Relaxed structures: Cu2ZnSiSSe3

In Cu2ZnSiSSe3, one Zn atom in 4 was replaced by Al, Ga or In. All runs used one cell of 32 atoms, in which the atoms and the lattice relaxed.

Al substituting for Zn in Cu2ZnSiSSe3 (Cm), 1 in 4, relaxed in r2SCAN:
32
Lattice="0 7.8106 0 -7.6547 3.9053 5.4462 7.7283 -3.9053 5.4341" pbc="T T T"
Se 0.131 3.905 1.244
S -0.052 7.811 1.342
Al 1.891 0 2.626
Zn -1.93 3.905 2.625
Si 2.007 3.905 2.628
Si -1.875 7.811 2.637
Se -1.896 1.854 4.014
Se 1.959 1.961 3.992
Se 1.959 5.85 3.992
Se -1.896 5.956 4.014
Cu 3.888 -1.807 5.442
Cu 3.888 1.807 5.442
Cu 0.03 2.037 5.449
Cu 0.03 5.774 5.449
Cu -3.838 5.975 5.446
Cu -3.838 9.646 5.446
Cu -7.623 5.744 5.459
Cu -7.623 9.877 5.459
Se 4.013 3.905 6.646
Se 0.159 0 6.716
Se -3.73 3.905 6.704
S -0.068 3.905 6.729
S 3.789 0 6.788
S -3.899 7.811 6.756
Zn 1.936 3.905 8.001
Si 2.034 0 8.066
Si -1.79 3.905 8.076
Zn -1.919 7.811 8.072
Se 1.996 1.865 9.418
Se 1.996 5.946 9.418
Se -1.835 2.053 9.458
Se -1.835 5.758 9.458

Al substituting for Zn in Cu2ZnSiSSe3 (Cm), 1 in 4, relaxed in PBEsol:
32
Lattice="0 7.7794 0 -7.6286 3.8897 5.3839 7.7045 -3.8897 5.3756" pbc="T T T"
Se 0.12 3.89 1.215
S -0.058 7.779 1.302
Al 1.883 0 2.588
Zn -1.931 3.89 2.596
Si 2.002 3.89 2.592
Si -1.875 7.779 2.608
Se -1.892 1.86 3.989
Se 1.954 1.966 3.97
Se 1.954 5.814 3.97
Se -1.892 5.919 3.989
Cu 3.879 -1.804 5.38
Cu 3.879 1.804 5.38
Cu 0.029 2.029 5.387
Cu -7.596 5.722 5.401
Cu 0.029 5.75 5.387
Cu -3.826 5.948 5.39
Cu -3.826 9.611 5.39
Cu -7.596 9.837 5.401
Se 0.151 0 6.62
Se -3.71 3.89 6.606
S -0.049 3.89 6.634
Se 3.984 3.89 6.555
S 3.79 0 6.69
S -3.871 7.779 6.663
Zn 1.928 3.89 7.914
Si 2.031 0 7.975
Si -1.774 3.89 7.988
Zn -1.909 7.779 7.982
Se 1.992 1.869 9.333
Se 1.992 5.91 9.333
Se -1.822 2.031 9.372
Se -1.822 5.748 9.372

Ga substituting for Zn in Cu2ZnSiSSe3 (Cm), 1 in 4, relaxed in r2SCAN:
32
Lattice="0 7.8046 0 -7.7324 3.9023 5.4084 7.8169 -3.9023 5.4105" pbc="T T T"
Se 0.148 3.902 1.261
S -0.203 7.805 1.264
Ga 1.917 0 2.577
Zn -1.964 3.902 2.613
Si 2.03 3.902 2.611
Si -1.91 7.805 2.59
Se -1.903 1.842 3.983
Se 1.992 2.097 4.018
Se 1.992 5.708 4.018
Se -1.903 5.962 3.983
Cu 7.808 -2.048 5.405
Cu 3.937 -1.828 5.414
Cu 3.937 1.828 5.414
Cu 7.808 2.048 5.405
Cu 0.031 2.055 5.411
Cu 0.031 5.75 5.411
Cu -3.849 5.981 5.405
Cu -3.849 9.628 5.405
Se -3.622 3.902 6.61
Se 0.191 0 6.664
S 3.825 0 6.743
S -0.028 3.902 6.726
Se 4.032 3.902 6.651
S -3.945 7.805 6.741
Si 2.066 0 8.028
Si -1.784 3.902 7.999
Zn 1.966 3.902 8.009
Zn -1.912 7.805 8.018
Se 2.027 1.849 9.407
Se -1.859 2.061 9.39
Se -1.859 5.743 9.39
Se 2.027 5.955 9.407

Ga substituting for Zn in Cu2ZnSiSSe3 (Cm), 1 in 4, relaxed in PBEsol:
32
Lattice="0 7.7728 0 -7.6866 3.8864 5.3572 7.7709 -3.8864 5.3599" pbc="T T T"
Se 0.132 3.886 1.227
S -0.162 7.773 1.243
Ga 1.906 0 2.575
Zn -1.956 3.886 2.583
Si 2.02 3.886 2.578
Si -1.89 7.773 2.573
Se -1.895 1.85 3.966
Se 1.978 2.079 4
Se 1.978 5.694 4
Se -1.895 5.922 3.966
Cu 3.916 -1.822 5.363
Cu 3.916 1.822 5.363
Cu 0.025 2.044 5.363
Cu 0.025 5.729 5.363
Cu -3.834 5.953 5.356
Cu -3.834 9.593 5.356
Se -3.633 3.886 6.535
Se 0.177 0 6.581
S -0.026 3.886 6.639
Se 4.01 3.886 6.566
S 3.818 0 6.656
S -3.905 7.773 6.654
Si 2.057 0 7.949
Si -1.778 3.886 7.931
Zn 1.953 3.886 7.922
Zn -1.902 7.773 7.938
Se 2.015 1.857 9.328
Se -1.845 2.038 9.321
Se -1.845 5.735 9.321
Se 2.015 5.916 9.328
Cu 0.083 1.845 10.715
Cu 0.083 5.928 10.715

In substituting for Zn in Cu2ZnSiSSe3 (Cm), 1 in 4, relaxed in r2SCAN:
32
Lattice="0 7.8253 0 -7.8266 3.9126 5.3959 7.916 -3.9126 5.4032" pbc="T T T"
S -0.39 7.825 1.133
Se 0.157 3.913 1.295
In 1.948 0 2.389
Zn -1.992 3.913 2.632
Si 2.057 3.913 2.643
Si -1.976 7.825 2.565
Se -1.912 1.831 3.973
Se -1.912 5.995 3.973
Se 2.023 2.138 4.075
Se 2.023 5.688 4.075
Cu 3.999 -1.832 5.426
Cu 3.999 1.832 5.426
Cu 0.026 2.058 5.419
Cu 0.026 5.767 5.419
Cu -3.883 6.046 5.373
Cu -3.883 9.604 5.373
Se -3.475 3.913 6.463
Se 0.204 0 6.677
S 0.015 3.913 6.74
Se 4.041 3.913 6.669
S 3.87 0 6.758
S -3.999 7.825 6.76
Si 2.096 0 8.033
Si -1.767 3.913 7.967
Zn 1.992 3.913 8.033
Zn -1.929 7.825 8.02
Se 2.056 1.849 9.426
Se -1.894 2.082 9.368
Se -1.894 5.743 9.368
Se 2.056 5.976 9.426
Cu 0.06 1.911 10.77
Cu 0.06 5.914 10.77

In substituting for Zn in Cu2ZnSiSSe3 (Cm), 1 in 4, relaxed in PBEsol:
32
Lattice="0 7.7965 0 -7.7732 3.8982 5.3443 7.864 -3.8982 5.3544" pbc="T T T"
S -0.344 7.796 1.109
Se 0.14 3.898 1.259
In 1.937 0 2.413
Si -1.945 7.796 2.55
Zn -1.981 3.898 2.602
Si 2.045 3.898 2.608
Se -1.899 1.84 3.958
Se -1.899 5.956 3.958
Se 2.01 2.133 4.065
Se 2.01 5.664 4.065
Cu -3.864 6.02 5.32
Cu -3.864 9.573 5.32
Cu 3.979 -1.828 5.381
Cu 3.979 1.828 5.381
Cu 0.019 2.05 5.374
Cu 0.019 5.746 5.374
Se -3.488 3.898 6.384
Se 0.189 0 6.592
Se 4.023 3.898 6.588
S 3.864 0 6.672
S 0.014 3.898 6.655
S -3.954 7.796 6.671
Si -1.765 3.898 7.897
Zn 1.977 3.898 7.943
Zn -1.918 7.796 7.938
Si 2.085 0 7.953
Se 2.042 1.858 9.343
Se -1.88 2.06 9.297
Se -1.88 5.737 9.297
Se 2.042 5.939 9.343
Cu 0.066 1.9 10.669
Cu 0.066 5.896 10.669
